Relaxed structures: BaFCl

Films of BaFCl with (100) faces were cut to different thicknesses. Each has the bulk's composition, and bare surfaces. The in-plane lattice was held at the bulk's, and all atoms relaxed.

The (100) surface of BaFCl (P4/nmm), 4.4 Å film, relaxed in PBE (GPAW):
6
Lattice="7.3488 0 0 0 4.4429 0 0 0 15.2133" pbc="T T F"
Cl 2.842 0 6.089
F 6.812 2.221 6.612
Ba 5.667 0 7.246
Ba 1.681 2.221 7.968
F 0.537 0 8.602
Cl 4.507 2.221 9.125

The (100) surface of BaFCl (P4/nmm), 6.6 Å film, relaxed in PBE (GPAW):
9
Lattice="7.3488 0 0 0 4.4429 0 0 0 17.4266" pbc="T T F"
F 7.015 2.221 6.307
Cl 2.748 0 6.6
Ba 5.869 0 6.609
F 0.059 0 8.713
Ba 1.661 2.221 8.713
Cl 4.854 2.221 8.713
Cl 2.748 0 10.827
Ba 5.869 0 10.818
F 7.015 2.221 11.119

The (100) surface of BaFCl (P4/nmm), 8.9 Å film, relaxed in PBE (GPAW):
12
Lattice="7.3488 0 0 0 4.4429 0 0 0 19.6399" pbc="T T F"
Cl 2.586 0 6.462
F 6.871 2.221 6.466
Ba 5.645 0 6.783
Ba 1.443 2.221 8.48
F 7.293 0 8.743
Cl 4.7 2.221 8.884
Cl 2.649 0 10.756
F 0.056 2.221 10.897
Ba 5.906 0 11.16
Ba 1.704 2.221 12.857
F 0.478 0 13.174
Cl 4.762 2.221 13.178

The (100) surface of BaFCl (P4/nmm), 11.1 Å film, relaxed in PBE (GPAW):
15
Lattice="7.3488 0 0 0 4.4429 0 0 0 21.8532" pbc="T T F"
F 6.991 2.221 6.415
Cl 2.718 0 6.522
Ba 5.796 0 6.676
Ba 1.58 2.221 8.596
F 0.049 0 8.678
Cl 4.794 2.221 8.809
Cl 2.633 0 10.927
Ba 5.951 0 10.927
F 0.093 2.221 10.927
Cl 4.794 2.221 13.044
F 0.049 0 13.176
Ba 1.58 2.221 13.257
Ba 5.796 0 15.177
Cl 2.718 0 15.331
F 6.991 2.221 15.438
